CoCuAl2 (Pmn21)

The starting structure is that of NiSi (Pnma), with Si replaced by Al and Ni replaced by equal parts of Co and Cu in one ordered arrangement.

Method
VASP relaxed the cell in PBEsol, with PBE PAW potentials (Al, Co, Cu), a 500 eV cutoff, Gaussian smearing of 0.1 eV. A copy was also relaxed with the machine-learned potential PET-OMat-S.

Computing times, on virtual CPUs of a shared server
Method | k-points | One run
PBEsol (VASP) | 9×8×7 | 2.4 min on 1 CPU
PET-OMat-S | n/a | under 1 s on 1 CPU
One run is the wall time to compute the 8-atom cell from scratch, at fixed geometry with those k-points, plus any analysis of its bands, orbitals and charges, which differs between methods.

The density of states is a broadened average over interpolated bands, and can be 20% or more from the value at the Fermi level itself. The properties listed below are for a state with no moment on Co.

Properties
Method | Formation energy (eV/atom) | Volume per atom (Å³) | Bulk modulus (GPa) | Density of states at E_F (states/eV per atom)
PBEsol | −0.338 | 12.23 | n/a | 0.47
PET-OMat-S | −0.322 | 12.59 | 138 | n/a

It has no band gap in PBEsol. The force field EAM disagrees on the bulk modulus, giving 68 GPa.

Stability
At 0 K, PET-OMat-S finds no imaginary vibration in a supercell of 64 atoms.

Structure
data_CoCuAl2
_symmetry_space_group_name_H-M 'Pmn21'
_symmetry_Int_Tables_number 31
_cell_length_a 4.127
_cell_length_b 4.724
_cell_length_c 5.017
_cell_angle_alpha 90
_cell_angle_beta 90
_cell_angle_gamma 90
loop_
_atom_site_label
_atom_site_fract_x
_atom_site_fract_y
_atom_site_fract_z
Al1 0 0.8797 0.3747
Al2 0 0.3674 0.1243
Co1 0 0.8414 0.8683
Cu1 0 0.3368 0.6326